Relaxed structures: SnSi5N8

One point defect at a time was put into SnSi5N8: N vacancy (site 4 of 8); Si vacancy (site 4 of 5); Sn interstitial. The perfect cell has 28 atoms. Its lattice was held, and the atoms relaxed.

A neutral N vacancy (site 4 of 8) in SnSi5N8 (Pm), 28-atom cell, spin-polarized, relaxed in r2SCAN (VASP):
27
Lattice="0 -5.9695 0 7.9007 0 -0.0804 3.881 2.9848 6.6681" pbc="T T T"
N 5.445 -2.976 0.186
N 5.445 -0.009 0.186
Sn 2.257 -1.492 0.951
Si 5.421 -4.477 1.164
Si 5.392 -1.492 1.181
Sn 2.233 -4.477 1.645
N 1.179 -2.876 1.989
N 1.179 -0.108 1.989
N 6.797 -4.477 2.225
N 3.984 -1.492 2.186
N 4.119 -4.477 2.299
N 6.729 -1.492 2.28
Si 7.592 -2.97 2.678
Si 7.592 -0.015 2.678
Si 4.076 -1.492 3.934
Si 4.164 1.492 4.015
N 7.872 -3.015 4.419
N 7.872 0.03 4.419
N 4.933 -2.975 4.513
N 4.933 -0.01 4.513
N 10.369 -1.492 4.628
N 10.381 1.492 4.587
Si 9.513 -2.983 5.092
Si 9.513 -0.002 5.092
Si 6.444 -2.9 5.403
Si 6.444 -0.085 5.403
N 6.51 -1.492 6.328

A neutral N vacancy (site 4 of 8) in SnSi5N8 (Pm), 28-atom cell, spin-polarized, relaxed in PBEsol (VASP):
27
Lattice="0 -5.9783 0 7.9142 0 -0.0872 3.8819 2.9892 6.6676" pbc="T T T"
N 5.448 -2.979 0.172
N 5.448 -0.01 0.172
Sn 2.262 -1.495 0.956
Si 5.415 -4.484 1.148
Si 5.392 -1.495 1.167
Sn 2.227 -4.484 1.655
N 1.177 -2.876 1.992
N 1.177 -0.113 1.992
N 6.795 -4.484 2.216
N 3.986 -1.495 2.182
N 4.119 -4.484 2.296
N 6.728 -1.495 2.276
Si 7.591 -2.975 2.672
Si 7.591 -0.014 2.672
Si 4.09 -1.495 3.934
Si 4.175 1.495 4.015
N 7.883 -3.022 4.412
N 7.883 0.032 4.412
N 4.944 -2.978 4.518
N 4.944 -0.011 4.518
N 10.39 -1.495 4.618
N 10.401 1.495 4.573
Si 9.529 -2.988 5.075
Si 9.529 -0.001 5.075
Si 6.461 -2.91 5.413
Si 6.461 -0.079 5.413
N 6.538 -1.495 6.341

A neutral Si vacancy (site 4 of 5) in SnSi5N8 (Pm), 28-atom cell, spin-polarized, relaxed in r2SCAN (VASP) (doubtful: the cell, or its vacuum, may be too small for this result):
27
Lattice="0 -5.9695 0 7.9007 0 -0.0804 3.881 2.9848 6.6681" pbc="T T T"
N 5.404 0 0.218
N 5.49 -2.985 0.264
Si 5.43 -4.411 1.111
Si 5.43 -1.558 1.111
Sn 2.229 -4.491 1.566
Sn 2.229 -1.478 1.566
N 8.957 -2.985 1.811
N 4.093 -4.518 2.22
N 6.77 -4.505 2.229
N 4.093 -1.451 2.22
N 6.77 -1.465 2.229
N 9.16 0 2.297
Si 7.513 -2.985 2.656
Si 7.532 0 2.745
Si 4.303 -1.543 3.881
Si 4.303 1.543 3.881
N 5.202 -2.985 4.256
N 7.875 -2.985 4.378
N 7.606 0 4.428
N 2.782 -3.698 4.503
N 2.782 -2.271 4.503
N 4.732 0 4.569
Si 9.319 -2.985 5.213
Si 6.465 -2.985 5.376
Si 6.27 0 5.438
N 6.336 -1.521 6.248
N 6.336 1.521 6.248

A neutral Sn interstitial in SnSi5N8 (Pm), 28-atom cell, relaxed in r2SCAN (VASP):
29
Lattice="0 -5.9695 0 7.9007 0 -0.0804 3.881 2.9848 6.6681" pbc="T T T"
Sn 0.268 -4.317 0.117
N 5.389 -2.972 0.065
N 5.422 0.038 0.162
Si 5.336 -4.416 1.128
Si 5.337 -1.512 1.088
N 8.369 -0.177 1.101
Sn 2.096 -1.431 1.473
N 9.026 -3.108 1.93
Sn 2.311 -4.79 2.163
N 6.712 -4.468 2.229
N 4.027 -1.482 2.18
N 6.595 -1.611 2.309
N 4.211 -4.22 2.361
Si 7.426 -0.084 2.512
Si 7.514 -3.011 2.75
Si 4.205 -1.459 3.866
Si 4.31 1.566 4.059
N 7.95 -0.014 4.21
N 7.925 -2.963 4.411
N 10.38 -1.489 4.446
N 5.044 0.016 4.424
N 4.991 -2.89 4.584
N 10.459 1.531 4.595
Si 9.531 0.006 4.963
Si 9.54 -2.952 5.059
Si 6.582 -0.008 5.343
Si 6.537 -2.932 5.447
N 6.556 1.483 6.19
N 6.491 -1.445 6.34

A neutral Sn interstitial in SnSi5N8 (Pm), 28-atom cell, relaxed in PBEsol (VASP):
29
Lattice="0 -5.9783 0 7.9142 0 -0.0872 3.8819 2.9892 6.6676" pbc="T T T"
N 5.407 -2.975 0.048
Sn 0.266 -4.336 0.105
N 5.43 0.042 0.149
Si 5.325 -4.421 1.113
Si 5.331 -1.509 1.067
N 8.379 -0.202 1.086
Sn 2.081 -1.457 1.469
N 9.016 -3.126 1.91
Sn 2.292 -4.812 2.204
N 6.705 -4.484 2.222
N 4.013 -1.455 2.165
N 6.574 -1.615 2.316
N 4.198 -4.199 2.355
Si 7.431 -0.091 2.506
Si 7.505 -3.021 2.745
Si 4.225 -1.456 3.858
Si 4.327 1.575 4.057
N 7.965 -0.015 4.202
N 7.942 -2.965 4.405
N 10.408 -1.489 4.427
N 5.059 0.018 4.433
N 5.011 -2.888 4.589
N 10.492 1.542 4.599
Si 9.557 0.01 4.941
Si 9.565 -2.951 5.046
Si 6.606 -0.013 5.351
Si 6.561 -2.931 5.46
N 6.586 1.485 6.199
N 6.515 -1.446 6.362
